Relaxed structures: Pt2CoAl3

A uniaxial stress strained Pt2CoAl3 along [110]. Positive strain is tensile. Indices refer to the conventional cell of the ordered crystal (P4/mmm). The atoms and the rest of the lattice relaxed, so that the only stress is the imposed one.

Pt2CoAl3 (P4/mmm), relaxed in vdW-DF3-opt1 (Quantum ESPRESSO):
{"group": "P4/mmm", "cell": {"a": 2.834, "c": 9.967}, "sites": [["Al", "1d", 0.5, 0.5, 0.5], ["Al", "2h", 0.5, 0.5, 0.1432], ["Co", "1a", 0, 0, 0], ["Pt", "2g", 0, 0, 0.323]]}

Pt2CoAl3 (P4/mmm), relaxed in r2SCAN+SOC (our DFT code):
{"group": "P4/mmm", "cell": {"a": 2.821, "c": 10.042}, "sites": [["Al", "1d", 0.5, 0.5, 0.5], ["Al", "2h", 0.5, 0.5, 0.1435], ["Co", "1a", 0, 0, 0], ["Pt", "2g", 0, 0, 0.3227]]}

Pt2CoAl3 (P4/mmm), -1.5% uniaxial strain along [110], relaxed in r2SCAN (our DFT code):
{"group": "Cmmm", "cell": {"a": 3.944, "b": 4.002, "c": 10.096}, "sites": [["Al", "2c", 0, 0.5, 0.5], ["Al", "4l", 0, 0.5, 0.1433], ["Co", "2a", 0, 0, 0], ["Pt", "4k", 0, 0, 0.3231]]}

Pt2CoAl3 (P4/mmm), -1.5% uniaxial strain along [110], relaxed in PBEsol (our DFT code):
{"group": "Cmmm", "cell": {"a": 3.934, "b": 3.995, "c": 10.09}, "sites": [["Al", "2c", 0, 0.5, 0.5], ["Al", "4l", 0, 0.5, 0.1433], ["Co", "2a", 0, 0, 0], ["Pt", "4k", 0, 0, 0.3235]]}

Pt2CoAl3 (P4/mmm), -1.5% uniaxial strain along [110], relaxed in r2SCAN+SOC (our DFT code):
{"group": "Cmmm", "cell": {"a": 3.931, "b": 3.996, "c": 10.133}, "sites": [["Al", "2c", 0, 0.5, 0.5], ["Al", "4l", 0, 0.5, 0.1433], ["Co", "2a", 0, 0, 0], ["Pt", "4k", 0, 0, 0.3231]]}

Pt2CoAl3 (P4/mmm), -1.5% uniaxial strain along [110], relaxed in HSE06 (our DFT code):
{"group": "Cmmm", "cell": {"a": 3.911, "b": 3.978, "c": 10.182}, "sites": [["Al", "2c", 0, 0.5, 0.5], ["Al", "4l", 0, 0.5, 0.142], ["Co", "2a", 0, 0, 0], ["Pt", "4k", 0, 0, 0.3239]]}

Pt2CoAl3 (P4/mmm), -1.5% uniaxial strain along [110], relaxed in HISS (our DFT code):
{"group": "Cmmm", "cell": {"a": 3.889, "b": 3.966, "c": 10.142}, "sites": [["Al", "2c", 0, 0.5, 0.5], ["Al", "4l", 0, 0.5, 0.1406], ["Co", "2a", 0, 0, 0], ["Pt", "4k", 0, 0, 0.3235]]}

Pt2CoAl3 (P4/mmm), -0.75% uniaxial strain along [110], relaxed in r2SCAN (our DFT code):
{"group": "Cmmm", "cell": {"a": 3.974, "b": 4.001, "c": 10.045}, "sites": [["Al", "2c", 0, 0.5, 0.5], ["Al", "4l", 0, 0.5, 0.1434], ["Co", "2a", 0, 0, 0], ["Pt", "4k", 0, 0, 0.3229]]}

Pt2CoAl3 (P4/mmm), -0.75% uniaxial strain along [110], relaxed in PBEsol (our DFT code):
{"group": "Cmmm", "cell": {"a": 3.964, "b": 3.992, "c": 10.041}, "sites": [["Al", "2c", 0, 0.5, 0.5], ["Al", "4l", 0, 0.5, 0.1433], ["Co", "2a", 0, 0, 0], ["Pt", "4k", 0, 0, 0.3233]]}

Pt2CoAl3 (P4/mmm), -0.75% uniaxial strain along [110], relaxed in r2SCAN+SOC (our DFT code):
{"group": "Cmmm", "cell": {"a": 3.96, "b": 3.991, "c": 10.09}, "sites": [["Al", "2c", 0, 0.5, 0.5], ["Al", "4l", 0, 0.5, 0.1434], ["Co", "2a", 0, 0, 0], ["Pt", "4k", 0, 0, 0.3229]]}

Pt2CoAl3 (P4/mmm), -0.75% uniaxial strain along [110], relaxed in HSE06 (our DFT code):
{"group": "Cmmm", "cell": {"a": 3.941, "b": 3.973, "c": 10.138}, "sites": [["Al", "2c", 0, 0.5, 0.5], ["Al", "4l", 0, 0.5, 0.1423], ["Co", "2a", 0, 0, 0], ["Pt", "4k", 0, 0, 0.3237]]}

Pt2CoAl3 (P4/mmm), -0.75% uniaxial strain along [110], relaxed in HISS (our DFT code):
{"group": "Cmmm", "cell": {"a": 3.919, "b": 3.957, "c": 10.116}, "sites": [["Al", "2c", 0, 0.5, 0.5], ["Al", "4l", 0, 0.5, 0.1407], ["Co", "2a", 0, 0, 0], ["Pt", "4k", 0, 0, 0.3235]]}

Pt2CoAl3 (P4/mmm), +0.75% uniaxial strain along [110], relaxed in r2SCAN (our DFT code):
{"group": "Cmmm", "cell": {"a": 4.008, "b": 4.034, "c": 9.921}, "sites": [["Al", "2c", 0, 0.5, 0.5], ["Al", "4l", 0, 0.5, 0.1438], ["Co", "2a", 0, 0, 0], ["Pt", "4k", 0, 0, 0.3224]]}

Pt2CoAl3 (P4/mmm), +0.75% uniaxial strain along [110], relaxed in PBEsol (our DFT code):
{"group": "Cmmm", "cell": {"a": 3.997, "b": 4.024, "c": 9.921}, "sites": [["Al", "2c", 0, 0.5, 0.5], ["Al", "4l", 0, 0.5, 0.1436], ["Co", "2a", 0, 0, 0], ["Pt", "4k", 0, 0, 0.3227]]}

Pt2CoAl3 (P4/mmm), +0.75% uniaxial strain along [110], relaxed in r2SCAN+SOC (our DFT code):
{"group": "Cmmm", "cell": {"a": 3.991, "b": 4.02, "c": 9.984}, "sites": [["Al", "2c", 0, 0.5, 0.5], ["Al", "4l", 0, 0.5, 0.1437], ["Co", "2a", 0, 0, 0], ["Pt", "4k", 0, 0, 0.3225]]}

Pt2CoAl3 (P4/mmm), +0.75% uniaxial strain along [110], relaxed in HSE06 (our DFT code):
{"group": "Cmmm", "cell": {"a": 3.965, "b": 4.0, "c": 10.059}, "sites": [["Al", "2c", 0, 0.5, 0.5], ["Al", "4l", 0, 0.5, 0.1428], ["Co", "2a", 0, 0, 0], ["Pt", "4k", 0, 0, 0.3235]]}

Pt2CoAl3 (P4/mmm), +0.75% uniaxial strain along [110], relaxed in HISS (our DFT code):
{"group": "Cmmm", "cell": {"a": 3.946, "b": 3.978, "c": 10.046}, "sites": [["Al", "2c", 0, 0.5, 0.5], ["Al", "4l", 0, 0.5, 0.1411], ["Co", "2a", 0, 0, 0], ["Pt", "4k", 0, 0, 0.3232]]}

Pt2CoAl3 (P4/mmm), +1.5% uniaxial strain along [110], relaxed in r2SCAN (our DFT code):
{"group": "Cmmm", "cell": {"a": 4.013, "b": 4.064, "c": 9.857}, "sites": [["Al", "2c", 0, 0.5, 0.5], ["Al", "4l", 0, 0.5, 0.1441], ["Co", "2a", 0, 0, 0], ["Pt", "4k", 0, 0, 0.322]]}

Pt2CoAl3 (P4/mmm), +1.5% uniaxial strain along [110], relaxed in PBEsol (our DFT code):
{"group": "Cmmm", "cell": {"a": 4.006, "b": 4.054, "c": 9.845}, "sites": [["Al", "2c", 0, 0.5, 0.5], ["Al", "4l", 0, 0.5, 0.1437], ["Co", "2a", 0, 0, 0], ["Pt", "4k", 0, 0, 0.3224]]}

Pt2CoAl3 (P4/mmm), +1.5% uniaxial strain along [110], relaxed in vdW-DF3-opt1 (Quantum ESPRESSO):
{"group": "Cmmm", "cell": {"a": 4.023, "b": 4.065, "c": 9.823}, "sites": [["Al", "2c", 0, 0.5, 0.5], ["Al", "4l", 0, 0.5, 0.1435], ["Co", "2a", 0, 0, 0], ["Pt", "4k", 0, 0, 0.3224]]}

Pt2CoAl3 (P4/mmm), +1.5% uniaxial strain along [110], relaxed in r2SCAN+SOC (our DFT code):
{"group": "Cmmm", "cell": {"a": 3.996, "b": 4.05, "c": 9.92}, "sites": [["Al", "2c", 0, 0.5, 0.5], ["Al", "4l", 0, 0.5, 0.1439], ["Co", "2a", 0, 0, 0], ["Pt", "4k", 0, 0, 0.3222]]}

Pt2CoAl3 (P4/mmm), +1.5% uniaxial strain along [110], relaxed in HSE06 (our DFT code):
{"group": "Cmmm", "cell": {"a": 3.959, "b": 4.03, "c": 10.029}, "sites": [["Al", "2c", 0, 0.5, 0.5], ["Al", "4l", 0, 0.5, 0.143], ["Co", "2a", 0, 0, 0], ["Pt", "4k", 0, 0, 0.3234]]}

Pt2CoAl3 (P4/mmm), +1.5% uniaxial strain along [110], relaxed in HISS (our DFT code):
{"group": "Cmmm", "cell": {"a": 3.942, "b": 4.007, "c": 10.008}, "sites": [["Al", "2c", 0, 0.5, 0.5], ["Al", "4l", 0, 0.5, 0.1414], ["Co", "2a", 0, 0, 0], ["Pt", "4k", 0, 0, 0.3232]]}

Pt2CoAl3 (P4/mmm), +1.5% uniaxial strain along [110], other dimensions held, relaxed in r2SCAN (our DFT code):
{"group": "Cmmm", "cell": {"a": 4.004, "b": 4.064, "c": 9.983}, "sites": [["Al", "2c", 0, 0.5, 0.5], ["Al", "4l", 0, 0.5, 0.144], ["Co", "2a", 0, 0, 0], ["Pt", "4k", 0, 0, 0.3226]]}

Pt2CoAl3 (P4/mmm), +1.5% uniaxial strain along [110], other dimensions held, relaxed in PBEsol (our DFT code):
{"group": "Cmmm", "cell": {"a": 3.994, "b": 4.054, "c": 9.983}, "sites": [["Al", "2c", 0, 0.5, 0.5], ["Al", "4l", 0, 0.5, 0.1437], ["Co", "2a", 0, 0, 0], ["Pt", "4k", 0, 0, 0.323]]}

Pt2CoAl3 (P4/mmm), +1.5% uniaxial strain along [110], other dimensions held, relaxed in r2SCAN+SOC (our DFT code):
{"group": "Cmmm", "cell": {"a": 3.99, "b": 4.05, "c": 10.044}, "sites": [["Al", "2c", 0, 0.5, 0.5], ["Al", "4l", 0, 0.5, 0.1439], ["Co", "2a", 0, 0, 0], ["Pt", "4k", 0, 0, 0.3227]]}

Pt2CoAl3 (P4/mmm), +1.5% uniaxial strain along [110], other dimensions held, relaxed in HSE06 (our DFT code):
{"group": "Cmmm", "cell": {"a": 3.971, "b": 4.03, "c": 10.094}, "sites": [["Al", "2c", 0, 0.5, 0.5], ["Al", "4l", 0, 0.5, 0.1429], ["Co", "2a", 0, 0, 0], ["Pt", "4k", 0, 0, 0.3237]]}

Pt2CoAl3 (P4/mmm), +1.5% uniaxial strain along [110], other dimensions held, relaxed in HISS (our DFT code):
{"group": "Cmmm", "cell": {"a": 3.948, "b": 4.007, "c": 10.092}, "sites": [["Al", "2c", 0, 0.5, 0.5], ["Al", "4l", 0, 0.5, 0.1412], ["Co", "2a", 0, 0, 0], ["Pt", "4k", 0, 0, 0.3235]]}
